Relaxed structures from a DFT study of interstitial Fe in MoS2 (R3m)

They can include metastable forms and reference structures, such as a clean host or a free molecule. Learned potentials proposed many of the starting structures, and made any amorphous part.

A periodic cell (FeMo16S32, charge +2, atomic moments summing to 3.8 μB), relaxed in r2SCAN+rVV10:
49
Lattice="6.3508 -3.6667 -6.1949 0 7.3333 -6.1949 6.3508 3.6667 6.1949" pbc="T T T"
Fe 7.951 4.547 -9.157
S 6.312 3.642 -7.759
Mo 3.178 1.832 -6.185
Mo 6.358 1.815 -6.204
Mo 4.748 4.592 -6.207
Mo 7.94 4.584 -6.206
S 6.375 -1.835 -4.653
S 6.353 3.668 -4.662
S 9.527 3.668 -4.661
S 1.584 6.429 -4.653
S 7.94 6.418 -4.664
S 4.769 0.919 -4.635
S 7.939 0.912 -4.649
S 3.185 3.665 -4.634
S 4.765 6.418 -4.65
S 11.116 6.42 -4.648
S 4.752 -0.911 -1.576
S 7.941 -0.867 -1.572
S 3.19 1.84 -1.565
S 12.689 1.84 -1.567
S 6.351 1.854 -1.556
S 9.531 1.853 -1.554
S 1.589 4.58 -1.578
S 4.779 4.573 -1.552
S 11.101 4.572 -1.552
S 3.216 7.308 -1.56
S 6.37 7.326 -1.553
S 9.508 7.325 -1.554
S 7.94 10.068 -1.559
S 7.941 4.585 -1.545
Mo 3.182 -0.002 -0.024
Mo 6.337 0.006 -0.015
Mo 9.545 0.004 -0.014
Mo 7.941 2.748 0.01
Mo 1.589 2.758 -0.035
Mo 4.777 2.753 0.005
Mo 11.107 2.753 0.005
Mo 3.174 5.48 -0.009
Mo 6.354 5.498 0.01
Mo 7.941 8.233 0.008
Mo 4.781 8.261 -0.01
S 3.155 1.837 1.541
S 6.355 1.825 1.557
S 9.528 1.825 1.557
S 4.763 4.586 1.56
S 7.941 4.58 1.569
S 6.345 7.33 1.561
S 4.773 2.754 4.617
Mo 6.346 3.664 6.166

A periodic cell (FeMo16S32, charge +4), relaxed in r2SCAN+rVV10:
49
Lattice="6.3508 -3.6667 -6.1949 0 7.3333 -6.1949 6.3508 3.6667 6.1949" pbc="T T T"
Fe 7.946 4.601 -9.142
S 6.339 3.655 -7.867
Mo 6.367 1.813 -6.292
Mo 4.754 4.597 -6.298
Mo 7.941 4.579 -6.311
Mo 4.762 -0.916 -6.194
S 6.36 3.677 -4.765
S 9.517 3.677 -4.762
S 7.939 6.405 -4.758
S 4.785 0.942 -4.685
S 7.938 0.937 -4.709
S 3.201 3.681 -4.694
S 4.778 6.408 -4.718
S 11.101 6.409 -4.716
S 6.431 -1.875 -4.641
S 1.59 6.493 -4.646
S 7.941 -0.887 -1.674
S 3.191 7.323 -1.671
S 4.739 -0.893 -1.64
S 3.192 1.849 -1.579
S 12.686 1.848 -1.579
S 6.34 1.88 -1.578
S 9.538 1.88 -1.578
S 1.589 4.548 -1.64
S 4.791 4.554 -1.585
S 7.938 4.58 -1.577
S 11.088 4.553 -1.587
S 6.393 7.32 -1.591
S 9.485 7.321 -1.593
Mo 3.18 -0.003 -0.063
Mo 6.332 -0.005 -0.09
Mo 9.548 -0.005 -0.088
Mo 1.589 2.747 -0.056
Mo 3.161 5.48 -0.095
Mo 4.775 8.264 -0.099
Mo 4.767 2.75 0.003
Mo 7.94 2.751 -0.012
Mo 6.352 5.495 -0.026
Mo 9.527 5.495 -0.028
Mo 7.94 8.247 -0.016
S 6.353 1.808 1.516
S 9.527 1.81 1.516
S 4.743 4.608 1.511
S 7.94 4.591 1.539
S 6.328 7.347 1.502
S 3.095 1.789 1.553
S 7.938 2.741 4.614
S 4.789 2.773 4.558
Mo 6.349 3.664 6.134

A periodic cell (FeMo16S32, charge +4, atomic moments summing to 3.8 μB), relaxed in r2SCAN+rVV10:
49
Lattice="6.3508 -3.6667 -6.1949 0 7.3333 -6.1949 6.3508 3.6667 6.1949" pbc="T T T"
Fe 7.938 4.564 -9.205
S 6.312 3.617 -7.808
Mo 4.747 4.575 -6.254
Mo 7.94 4.565 -6.265
Mo 6.358 1.786 -6.247
S 6.359 -1.864 -4.69
S 4.77 0.905 -4.68
S 7.94 0.896 -4.693
S 3.187 3.655 -4.679
S 6.355 3.658 -4.721
S 9.524 3.658 -4.721
S 1.59 6.417 -4.697
S 4.767 6.404 -4.702
S 7.94 6.403 -4.721
S 11.113 6.403 -4.701
S 4.749 -0.931 -1.623
S 7.939 -0.87 -1.626
S 3.184 1.819 -1.598
S 6.345 1.841 -1.596
S 9.534 1.84 -1.596
S 1.588 4.543 -1.609
S 4.779 4.554 -1.589
S 7.939 4.571 -1.577
S 11.1 4.553 -1.588
S 3.215 7.285 -1.614
S 6.373 7.308 -1.591
S 9.505 7.308 -1.59
S 7.939 10.047 -1.599
Mo 3.184 -0.029 -0.075
Mo 6.336 -0.016 -0.069
Mo 9.544 -0.016 -0.068
Mo 1.589 2.728 -0.061
Mo 3.171 5.453 -0.052
Mo 4.782 8.241 -0.058
Mo 4.773 2.731 -0.039
Mo 7.94 2.727 -0.035
Mo 11.106 2.731 -0.037
Mo 6.348 5.479 -0.026
Mo 9.531 5.479 -0.025
Mo 7.94 8.215 -0.03
S 3.17 1.802 1.503
S 6.354 1.807 1.504
S 9.524 1.807 1.505
S 4.758 4.571 1.514
S 7.939 4.567 1.521
S 6.341 7.321 1.516
S 4.779 2.735 4.572
S 6.343 5.486 4.598
Mo 6.345 3.638 6.121

A periodic cell (FeMo16S32, atomic moments summing to 1.9 μB), relaxed in r2SCAN+rVV10:
49
Lattice="6.3508 -3.6667 -6.1949 0 7.3333 -6.1949 6.3508 3.6667 6.1949" pbc="T T T"
Mo 6.371 3.68 -12.353
S 6.353 3.682 -7.754
S 9.536 3.679 -7.738
S 11.115 6.412 -7.668
Mo 7.916 -0.904 -6.232
Mo 6.349 1.84 -6.211
Mo 9.513 1.832 -6.207
Mo 1.584 4.584 -6.19
Mo 4.763 4.588 -6.199
Mo 7.942 4.585 -6.189
Mo 3.166 7.323 -6.198
Mo 6.358 7.324 -6.198
Mo 9.507 7.346 -6.159
Mo 11.114 4.556 -6.149
S 4.762 0.924 -4.658
S 7.928 0.916 -4.66
S 6.349 -1.803 -4.638
S 9.509 3.645 -4.623
S 3.179 3.665 -4.646
S 6.346 3.665 -4.645
S 1.597 6.407 -4.621
S 4.762 6.42 -4.646
S 7.928 6.409 -4.622
S 11.114 6.42 -4.616
S 4.761 -0.913 -1.56
S 3.158 1.821 -1.581
S 6.364 1.821 -1.581
S 9.536 1.817 -1.565
S 1.581 4.599 -1.58
S 4.761 4.595 -1.572
S 7.942 4.599 -1.581
S 11.113 4.587 -1.568
S 9.521 7.349 -1.56
S 7.951 -0.915 -1.545
S 6.339 7.346 -1.544
Mo 4.762 2.739 -0.074
Mo 7.959 2.764 -0.038
Mo 11.114 2.75 -0.012
Mo 6.364 5.499 -0.014
Mo 9.527 5.507 -0.017
S 3.109 1.828 1.545
S 6.41 1.834 1.543
S 4.764 4.564 1.548
S 7.947 4.583 1.534
S 9.525 1.863 1.555
S 6.367 7.312 1.571
Fe 4.758 2.68 2.629
S 7.922 2.752 4.649
S 6.339 5.484 4.631

A periodic cell (FeMo16S32, charge -1, atomic moments summing to 1 μB), relaxed in r2SCAN+rVV10:
49
Lattice="6.3508 -3.6667 -6.1949 0 7.3333 -6.1949 6.3508 3.6667 6.1949" pbc="T T T"
Mo 6.368 3.677 -12.366
S 6.353 3.67 -7.757
S 11.114 6.415 -7.72
Mo 7.93 -0.91 -6.21
Mo 6.351 1.835 -6.203
Mo 9.514 1.834 -6.204
Mo 4.763 4.583 -6.203
Mo 7.944 4.586 -6.202
Mo 9.509 7.343 -6.172
S 4.762 6.42 -4.653
S 6.351 -1.815 -4.633
S 4.762 0.921 -4.649
S 7.937 0.916 -4.646
S 3.174 3.668 -4.65
S 6.351 3.669 -4.65
S 9.514 3.656 -4.633
S 1.602 6.414 -4.639
S 7.923 6.415 -4.639
S 11.113 6.415 -4.637
S 4.761 -0.924 -1.574
S 7.953 -0.915 -1.557
S 3.166 1.829 -1.57
S 6.356 1.829 -1.571
S 9.528 1.824 -1.554
S 1.583 4.587 -1.566
S 4.761 4.596 -1.566
S 7.94 4.587 -1.565
S 11.113 4.583 -1.559
S 3.182 7.339 -1.554
S 6.342 7.338 -1.553
S 9.521 7.337 -1.562
Mo 4.762 2.75 -0.058
Mo 3.181 -0.013 -0.025
Mo 6.344 -0.013 -0.025
Mo 11.114 2.749 -0.002
Mo 7.945 2.757 -0.015
Mo 6.362 5.5 -0.009
Mo 9.525 5.502 -0.008
Mo 4.763 8.227 0.019
Mo 7.933 8.253 -0.006
S 7.938 4.582 1.549
S 3.148 1.823 1.597
S 6.375 1.824 1.596
S 9.524 1.852 1.561
S 4.762 4.588 1.589
S 6.361 7.323 1.562
Fe 4.762 2.725 2.579
S 7.921 2.752 4.637
S 6.346 5.49 4.64

A periodic cell (FeMo16S32, charge +1, atomic moments summing to 2.9 μB), relaxed in r2SCAN+rVV10:
49
Lattice="6.3508 -3.6667 -6.1949 0 7.3333 -6.1949 6.3508 3.6667 6.1949" pbc="T T T"
Fe 7.94 4.55 -9.125
S 6.335 3.655 -7.757
Mo 3.177 1.832 -6.188
Mo 6.352 1.82 -6.203
Mo 1.59 4.575 -6.189
Mo 4.754 4.588 -6.205
Mo 7.941 4.582 -6.179
S 6.376 -1.846 -4.655
S 7.94 0.908 -4.651
S 6.346 3.664 -4.652
S 9.534 3.664 -4.652
S 4.76 6.421 -4.652
S 7.94 6.425 -4.654
S 11.121 6.421 -4.652
S 1.59 6.45 -4.651
S 4.766 0.916 -4.637
S 3.182 3.667 -4.635
S 4.765 -0.919 -1.577
S 7.94 -0.899 -1.566
S 3.189 1.842 -1.571
S 6.351 1.848 -1.559
S 9.529 1.848 -1.559
S 1.589 4.587 -1.573
S 4.777 4.579 -1.555
S 11.103 4.579 -1.555
S 3.194 7.321 -1.562
S 6.367 7.329 -1.554
S 9.513 7.329 -1.554
S 7.94 10.069 -1.565
S 7.94 4.586 -1.549
Mo 3.185 -0.003 -0.035
Mo 6.342 0.005 -0.014
Mo 9.54 0.005 -0.014
Mo 7.941 2.747 0.003
Mo 1.59 2.756 -0.034
Mo 4.774 2.753 0
Mo 11.108 2.753 0
Mo 3.179 5.487 -0.008
Mo 6.354 5.499 0.007
Mo 4.777 8.254 -0.01
S 3.155 1.821 1.539
S 6.352 1.829 1.553
S 9.528 1.829 1.553
S 4.764 4.583 1.558
S 7.941 4.58 1.563
S 6.348 7.333 1.56
S 4.763 2.748 4.618
S 6.34 5.508 4.624
Mo 6.346 3.664 6.16

A periodic cell (FeMo16S32, charge +3, atomic moments summing to 4.8 μB), relaxed in r2SCAN+rVV10:
49
Lattice="6.3508 -3.6667 -6.1949 0 7.3333 -6.1949 6.3508 3.6667 6.1949" pbc="T T T"
Fe 7.94 4.589 -9.165
S 6.315 3.636 -7.766
Mo 4.757 -0.914 -6.185
Mo 3.181 1.832 -6.18
Mo 6.358 1.808 -6.204
Mo 4.747 4.593 -6.213
Mo 7.941 4.586 -6.22
S 6.355 3.674 -4.675
S 9.525 3.674 -4.674
S 1.59 6.424 -4.654
S 4.768 6.416 -4.655
S 7.941 6.418 -4.672
S 11.114 6.416 -4.654
S 6.357 -1.85 -4.644
S 4.769 0.924 -4.632
S 7.94 0.916 -4.646
S 3.187 3.668 -4.636
S 4.753 -0.911 -1.58
S 7.94 -0.849 -1.581
S 3.185 1.839 -1.554
S 12.694 1.839 -1.553
S 6.346 1.861 -1.55
S 9.534 1.861 -1.55
S 1.589 4.562 -1.567
S 3.214 7.303 -1.571
S 6.373 7.324 -1.554
S 9.507 7.324 -1.554
S 7.94 10.067 -1.558
S 4.779 4.572 -1.548
S 7.94 4.587 -1.539
S 11.101 4.572 -1.548
Mo 3.185 -0.01 -0.028
Mo 6.339 0.006 -0.02
Mo 9.544 0.006 -0.019
Mo 1.59 2.749 -0.013
Mo 7.941 2.748 0.012
Mo 4.774 2.753 0.01
Mo 3.173 5.475 -0.009
Mo 6.35 5.499 0.015
Mo 7.941 8.232 0.007
Mo 4.784 8.26 -0.017
S 3.173 1.817 1.551
S 6.356 1.824 1.555
S 9.525 1.824 1.556
S 4.761 4.591 1.563
S 7.94 4.585 1.569
S 6.343 7.335 1.559
S 4.776 2.755 4.616
Mo 6.345 3.657 6.167

A periodic cell (FeMo16S32, charge +3, atomic moments summing to 2.9 μB), relaxed in r2SCAN+rVV10:
49
Lattice="6.3508 -3.6667 -6.1949 0 7.3333 -6.1949 6.3508 3.6667 6.1949" pbc="T T T"
Fe 7.94 4.622 -9.153
S 6.309 3.642 -7.757
Mo 3.178 1.83 -6.179
Mo 6.354 1.808 -6.205
Mo 1.59 4.57 -6.177
Mo 4.753 4.593 -6.2
Mo 7.941 4.576 -6.203
S 6.362 -1.849 -4.659
S 7.941 0.911 -4.652
S 6.353 3.667 -4.663
S 9.528 3.667 -4.663
S 1.591 6.449 -4.65
S 4.763 6.423 -4.652
S 7.94 6.42 -4.671
S 11.118 6.423 -4.651
S 4.769 0.919 -4.638
S 3.187 3.671 -4.631
S 4.755 -0.919 -1.579
S 7.94 -0.879 -1.563
S 3.188 1.838 -1.563
S 12.692 1.838 -1.562
S 6.349 1.852 -1.558
S 9.531 1.852 -1.558
S 1.589 4.569 -1.571
S 4.782 4.575 -1.551
S 3.22 7.309 -1.562
S 7.94 10.062 -1.56
S 7.94 4.59 -1.539
S 11.098 4.574 -1.55
S 6.371 7.33 -1.541
S 9.509 7.33 -1.541
Mo 3.183 -0.009 -0.036
Mo 6.332 0.001 -0.02
Mo 9.55 0.001 -0.019
Mo 1.59 2.747 -0.029
Mo 7.941 2.745 0.004
Mo 4.778 2.753 0
Mo 11.104 2.752 0.001
Mo 3.176 5.475 -0.01
Mo 6.352 5.496 0.016
Mo 4.777 8.259 -0.005
S 3.169 1.817 1.535
S 6.355 1.828 1.548
S 9.525 1.828 1.548
S 4.761 4.586 1.556
S 7.94 4.58 1.565
S 6.343 7.338 1.563
S 4.774 2.748 4.616
Mo 6.348 3.657 6.161

A periodic cell (FeMo16S32, atomic moments summing to 2.1 μB), relaxed in r2SCAN+rVV10:
49
Lattice="6.3508 -3.6667 -6.1949 0 7.3333 -6.1949 6.3508 3.6667 6.1949" pbc="T T T"
Mo 6.355 3.658 -12.365
S 3.176 3.669 -7.748
S 6.369 3.669 -7.748
S 7.962 6.401 -7.726
Mo 4.774 -0.929 -6.168
Mo 7.927 -0.908 -6.191
Mo 6.367 1.824 -6.214
Mo 9.515 1.824 -6.197
Mo 1.594 4.574 -6.172
Mo 4.774 4.588 -6.21
Mo 7.955 4.574 -6.172
Mo 3.192 7.308 -6.186
Mo 6.353 7.308 -6.187
Mo 9.544 7.324 -6.17
S 6.365 -1.839 -4.617
S 4.774 0.949 -4.632
S 7.94 0.914 -4.637
S 3.215 3.645 -4.635
S 6.334 3.644 -4.636
S 9.538 3.647 -4.626
S 1.599 6.409 -4.621
S 4.772 6.405 -4.627
S 7.946 6.41 -4.622
S 11.124 6.402 -4.609
Fe 4.773 2.697 -2.803
S 4.771 -0.921 -1.565
S 3.129 1.792 -1.576
S 6.413 1.791 -1.576
S 1.592 4.578 -1.568
S 4.773 4.633 -1.604
S 7.954 4.579 -1.567
S 11.124 4.563 -1.554
S 9.557 1.819 -1.539
S 12.689 1.818 -1.54
S 3.183 7.339 -1.541
S 6.363 7.339 -1.541
S 4.773 10.074 -1.532
S 7.933 10.067 -1.532
Mo 4.773 2.727 -0.04
Mo 7.969 2.758 0.004
Mo 6.383 5.491 -0.001
Mo 9.533 5.491 -0.019
Mo 4.774 8.24 0.02
S 3.195 1.838 1.537
S 6.351 1.837 1.537
S 4.773 4.551 1.53
S 9.531 1.827 1.577
S 7.957 4.581 1.558
S 6.359 7.314 1.569

A periodic cell (FeMo32S64, charge +2, atomic moments summing to 3.8 μB), relaxed in r2SCAN+rVV10:
97
Lattice="-12.7017 0 0 -6.3508 -11 0 -6.3508 -3.6667 12.3898" pbc="T T T"
Mo -14.293 -8.251 0.001
Mo -11.115 -8.253 0.001
Mo -7.938 -8.251 0.001
Mo -15.883 -5.519 0.002
Mo -12.704 -5.499 0.002
Mo -9.525 -5.498 0.002
Mo -6.346 -5.516 0.001
Mo -14.277 -2.737 -0.001
Mo -11.115 -2.747 0.001
Mo -4.763 -2.749 0.003
S -6.354 -3.667 1.547
S -3.175 -3.667 1.547
S -4.764 -0.913 1.544
S -15.881 -9.168 1.555
S -12.706 -9.168 1.556
S -9.524 -9.168 1.556
S -6.35 -9.168 1.556
S -14.29 -6.42 1.558
S -11.114 -6.417 1.555
S -7.938 -6.419 1.558
S -4.765 -6.424 1.562
S -12.701 -3.664 1.557
S -9.529 -3.663 1.557
S -11.115 -0.913 1.555
S -7.944 -0.914 1.557
S -1.583 -0.913 1.559
S -19.055 -10.999 4.629
S -15.876 -10.999 4.629
S -12.697 -11.005 4.632
S -9.532 -11.006 4.632
S -14.298 -8.254 4.619
S -11.114 -8.263 4.626
S -7.935 -8.252 4.623
S -17.466 -8.248 4.629
S -15.88 -5.494 4.632
S -12.714 -5.494 4.62
S -9.515 -5.494 4.624
S -6.348 -5.493 4.632
S -14.297 -2.753 4.631
S -7.931 -2.752 4.631
S -4.763 -2.751 4.636
S -11.115 -2.738 4.617
Mo -17.465 -10.083 6.183
Mo -14.288 -10.084 6.183
Mo -11.113 -10.097 6.191
Mo -7.942 -10.084 6.183
Mo -15.879 -7.331 6.182
Mo -12.715 -7.338 6.16
Mo -9.52 -7.337 6.169
Mo -6.352 -7.33 6.183
Mo -14.298 -4.58 6.189
Mo -11.117 -4.57 6.158
Mo -7.927 -4.577 6.19
Mo -4.762 -4.583 6.191
Mo -12.705 -1.833 6.181
Mo -9.525 -1.834 6.181
Mo -6.35 -1.834 6.191
Mo -3.175 -1.834 6.191
S -19.054 -11.001 7.737
S -15.877 -11 7.737
S -12.706 -11.006 7.743
S -9.523 -11.006 7.743
S -17.466 -8.249 7.738
S -14.292 -8.249 7.733
S -11.122 -8.24 7.727
S -7.938 -8.249 7.734
S -15.882 -5.501 7.742
S -12.688 -5.503 7.728
S -9.542 -5.494 7.726
S -6.346 -5.5 7.743
S -4.763 -2.751 7.747
S -14.291 -2.746 7.742
S -11.115 -2.749 7.73
S -7.937 -2.744 7.741
Fe -11.103 -6.453 9.408
S -22.23 -12.833 10.833
S -19.06 -12.823 10.834
S -15.872 -12.825 10.836
S -12.702 -12.833 10.833
S -20.638 -10.092 10.837
S -17.465 -10.083 10.837
S -14.293 -10.091 10.837
S -11.115 -10.096 10.832
S -12.739 -7.356 10.84
S -9.49 -7.357 10.846
S -19.044 -7.333 10.836
S -15.89 -7.333 10.835
S -17.466 -4.582 10.832
S -14.304 -4.576 10.83
S -7.927 -4.577 10.829
S -11.115 -4.54 10.835
Mo -19.069 -14.66 12.385
Mo -15.862 -14.664 12.387
Mo -12.7 -14.664 12.387
Mo -11.115 -11.919 12.388
Mo -14.304 -6.407 12.386
Mo -15.881 -3.665 12.387

A periodic cell (FeMo32S64, atomic moments summing to 1.9 μB), relaxed in r2SCAN+rVV10:
97
Lattice="-12.7017 0 0 -6.3508 -11 0 -6.3508 -3.6667 12.3898" pbc="T T T"
Mo -14.29 -8.253 0.007
Mo -7.939 -8.253 0.021
Mo -17.467 -8.25 0.013
Mo -11.113 -8.25 0.013
Mo -15.88 -5.503 0.014
Mo -12.699 -5.502 0.013
Mo -9.527 -5.503 0.007
Mo -6.351 -5.503 0.007
Mo -11.115 -2.751 0.023
Mo -7.939 -2.752 0.009
Mo -4.763 -2.751 0.023
Mo -9.525 -0.004 0.016
Mo -6.353 -0.004 0.016
Mo -19.032 -10.989 0.058
Mo -9.547 -10.99 0.058
Mo -14.29 -2.773 0.058
S -15.875 -9.166 1.564
S -12.705 -9.166 1.564
S -9.532 -9.147 1.587
S -6.346 -9.147 1.588
S -14.29 -6.423 1.563
S -11.113 -6.419 1.563
S -7.939 -6.413 1.563
S -4.765 -6.418 1.564
S -12.687 -3.684 1.588
S -9.522 -3.673 1.565
S -6.357 -3.673 1.565
S -3.191 -3.684 1.588
S -11.094 -0.923 1.589
S -7.939 -0.921 1.566
S -4.784 -0.923 1.589
S -1.588 -0.917 1.598
S -19.053 -10.995 4.629
S -15.876 -10.996 4.625
S -12.704 -10.996 4.625
S -9.525 -10.995 4.628
S -17.46 -8.258 4.624
S -14.29 -8.258 4.629
S -11.12 -8.258 4.623
S -7.939 -8.253 4.627
S -15.865 -5.51 4.61
S -12.715 -5.51 4.61
S -9.541 -5.513 4.606
S -6.337 -5.513 4.605
S -14.289 -2.746 4.621
S -11.122 -2.74 4.61
S -7.939 -2.745 4.61
S -4.755 -2.74 4.609
Mo -7.939 -4.596 6.118
Mo -4.743 -4.578 6.15
Mo -17.462 -10.085 6.182
Mo -14.29 -10.089 6.185
Mo -11.117 -10.086 6.181
Mo -7.939 -10.083 6.184
Mo -19.044 -7.343 6.179
Mo -15.876 -7.336 6.179
Mo -12.703 -7.336 6.178
Mo -9.536 -7.344 6.178
Mo -14.29 -4.585 6.168
Mo -11.135 -4.578 6.15
Mo -12.703 -1.832 6.176
Mo -9.536 -1.837 6.168
Mo -6.342 -1.837 6.167
Mo -3.174 -1.831 6.176
S -19.053 -11.003 7.737
S -15.879 -11.011 7.735
S -12.7 -11.011 7.734
S -9.527 -11.003 7.737
S -17.459 -8.258 7.738
S -14.29 -8.252 7.736
S -11.122 -8.259 7.737
S -7.939 -8.248 7.733
S -15.872 -5.496 7.724
S -12.709 -5.497 7.724
S -9.592 -5.514 7.734
S -6.29 -5.51 7.731
S -14.29 -2.751 7.728
S -11.119 -2.756 7.722
S -7.938 -2.762 7.731
S -4.759 -2.755 7.721
Fe -7.941 -4.647 8.832
S -22.231 -12.837 10.847
S -19.051 -12.837 10.847
S -20.641 -10.082 10.847
S -17.467 -10.086 10.843
S -14.29 -10.092 10.846
S -11.113 -10.086 10.843
S -15.884 -7.331 10.847
S -12.696 -7.332 10.847
S -14.29 -4.584 10.846
S -15.877 -12.847 10.863
S -12.703 -12.847 10.863
S -19.062 -7.328 10.865
S -9.517 -7.328 10.865
S -17.475 -4.58 10.866
S -11.105 -4.58 10.866
S -7.938 -4.582 10.93

A periodic cell (FeMo32S64, charge -2), relaxed in r2SCAN+rVV10:
97
Lattice="-12.7017 0 0 -6.3508 -11 0 -6.3508 -3.6667 12.3898" pbc="T T T"
Mo -19.04 -10.997 0.037
Mo -9.538 -10.997 0.037
Mo -17.466 -8.252 0.018
Mo -14.289 -8.255 0.019
Mo -11.111 -8.253 0.018
Mo -7.938 -8.256 0.017
Mo -15.88 -5.504 0.018
Mo -12.699 -5.503 0.019
Mo -9.525 -5.504 0.012
Mo -6.351 -5.504 0.012
Mo -14.289 -2.77 0.038
Mo -11.115 -2.754 0.017
Mo -7.938 -2.756 0.012
Mo -4.761 -2.754 0.017
Mo -9.526 -0.008 0.018
Mo -6.351 -0.008 0.018
S -15.878 -9.172 1.572
S -12.701 -9.172 1.572
S -9.526 -9.16 1.581
S -6.35 -9.16 1.581
S -14.289 -6.42 1.572
S -11.111 -6.419 1.571
S -7.938 -6.419 1.568
S -4.766 -6.419 1.571
S -12.692 -3.677 1.582
S -9.524 -3.672 1.568
S -6.353 -3.672 1.568
S -3.184 -3.677 1.582
S -11.104 -0.926 1.582
S -7.938 -0.924 1.571
S -4.772 -0.926 1.582
S -1.587 -0.921 1.574
S -19.052 -11.001 4.649
S -15.873 -10.999 4.646
S -12.706 -10.999 4.647
S -9.526 -11.001 4.649
S -7.939 -8.255 4.645
S -17.461 -8.248 4.646
S -11.117 -8.248 4.646
S -15.878 -5.505 4.647
S -12.701 -5.505 4.647
S -14.289 -2.751 4.649
S -11.118 -2.748 4.646
S -4.759 -2.749 4.646
S -14.289 -8.251 4.653
S -9.518 -5.496 4.657
S -6.36 -5.496 4.656
S -7.939 -2.761 4.657
Mo -22.228 -12.835 6.203
Mo -19.053 -12.834 6.203
Mo -20.64 -10.084 6.203
Mo -17.462 -10.083 6.198
Mo -14.29 -10.085 6.206
Mo -11.117 -10.083 6.198
Mo -15.877 -7.334 6.206
Mo -12.701 -7.334 6.206
Mo -9.515 -7.344 6.193
Mo -6.361 -7.344 6.193
Mo -14.289 -4.588 6.198
Mo -11.116 -4.57 6.194
Mo -7.939 -4.585 6.202
Mo -4.761 -4.57 6.193
Mo -9.54 -1.839 6.194
Mo -6.338 -1.839 6.193
S -19.052 -11 7.754
S -15.88 -11.003 7.753
S -12.7 -11.004 7.753
S -9.527 -11 7.754
S -17.468 -8.252 7.753
S -14.289 -8.251 7.757
S -11.111 -8.252 7.753
S -7.938 -8.251 7.763
S -15.878 -5.498 7.753
S -12.701 -5.498 7.754
S -6.316 -5.522 7.85
S -14.29 -2.751 7.754
S -11.114 -2.75 7.764
S -4.763 -2.751 7.763
S -7.939 -2.711 7.85
S -9.561 -5.521 7.85
Fe -7.938 -4.586 8.759
S -17.466 -10.088 10.849
S -14.289 -10.091 10.847
S -11.113 -10.088 10.849
S -15.88 -7.335 10.847
S -12.698 -7.336 10.847
S -14.289 -4.587 10.849
S -7.938 -4.588 10.831
S -22.228 -12.838 10.853
S -19.052 -12.838 10.853
S -15.879 -12.845 10.858
S -12.699 -12.845 10.858
S -20.64 -10.088 10.853
S -19.06 -7.336 10.858
S -9.518 -7.335 10.858
S -17.47 -4.582 10.858
S -11.108 -4.582 10.858

A periodic cell (FeMo32S64, charge -1, atomic moments summing to 1 μB), relaxed in r2SCAN+rVV10:
97
Lattice="-12.7017 0 0 -6.3508 -11 0 -6.3508 -3.6667 12.3898" pbc="T T T"
Mo -19.036 -10.992 0.037
Mo -9.544 -10.992 0.037
Mo -14.29 -8.252 0.005
Mo -11.113 -8.25 0.008
Mo -7.939 -8.253 0.013
Mo -4.765 -8.25 0.008
Mo -12.7 -5.501 0.008
Mo -9.527 -5.502 0.003
Mo -6.351 -5.502 0.003
Mo -3.178 -5.502 0.008
Mo -14.29 -2.771 0.035
Mo -11.116 -2.751 0.013
Mo -7.939 -2.752 0.003
Mo -4.762 -2.751 0.013
Mo -9.526 -0.005 0.007
Mo -6.352 -0.005 0.007
S -15.876 -9.168 1.559
S -12.704 -9.168 1.559
S -9.531 -9.154 1.577
S -6.348 -9.153 1.577
S -14.29 -6.421 1.559
S -11.113 -6.418 1.56
S -7.939 -6.414 1.56
S -4.765 -6.418 1.56
S -12.692 -3.679 1.576
S -9.524 -3.67 1.559
S -6.355 -3.67 1.559
S -3.187 -3.679 1.576
S -11.1 -0.923 1.577
S -7.939 -0.92 1.559
S -4.778 -0.923 1.576
S -1.588 -0.919 1.575
S -19.053 -11.003 4.633
S -15.875 -10.994 4.628
S -12.705 -10.994 4.628
S -9.527 -11.003 4.633
S -17.457 -8.255 4.626
S -14.29 -8.252 4.635
S -11.123 -8.255 4.626
S -7.939 -8.261 4.622
S -15.872 -5.508 4.627
S -12.708 -5.508 4.627
S -9.537 -5.508 4.62
S -6.341 -5.508 4.62
S -14.29 -2.752 4.633
S -11.12 -2.749 4.626
S -7.939 -2.737 4.621
S -4.758 -2.749 4.627
Mo -7.939 -4.584 6.127
Mo -17.463 -10.084 6.183
Mo -14.29 -10.084 6.188
Mo -11.116 -10.084 6.182
Mo -7.939 -10.086 6.187
Mo -15.877 -7.336 6.187
Mo -12.702 -7.336 6.187
Mo -9.523 -7.346 6.168
Mo -6.356 -7.346 6.168
Mo -14.29 -4.588 6.183
Mo -11.122 -4.58 6.174
Mo -4.756 -4.58 6.175
Mo -12.702 -1.836 6.188
Mo -9.536 -1.832 6.174
Mo -6.341 -1.832 6.175
Mo -3.176 -1.835 6.188
S -19.052 -11 7.74
S -15.88 -11.003 7.738
S -12.699 -11.003 7.738
S -9.528 -11.001 7.74
S -17.47 -8.251 7.735
S -14.29 -8.251 7.743
S -11.11 -8.252 7.736
S -7.939 -8.247 7.736
S -15.877 -5.5 7.737
S -12.703 -5.5 7.738
S -14.29 -2.754 7.741
S -11.11 -2.755 7.738
S -4.768 -2.755 7.738
S -9.548 -5.512 7.787
S -6.33 -5.511 7.785
S -7.938 -2.741 7.772
Fe -7.939 -4.595 8.778
S -22.23 -12.836 10.841
S -19.051 -12.836 10.841
S -20.641 -10.084 10.841
S -17.466 -10.086 10.839
S -14.29 -10.09 10.841
S -11.114 -10.085 10.839
S -15.882 -7.332 10.84
S -12.698 -7.333 10.841
S -14.29 -4.585 10.838
S -15.878 -12.844 10.852
S -12.702 -12.844 10.853
S -19.06 -7.331 10.852
S -9.52 -7.331 10.852
S -17.473 -4.581 10.852
S -11.106 -4.581 10.852
S -7.939 -4.583 10.872
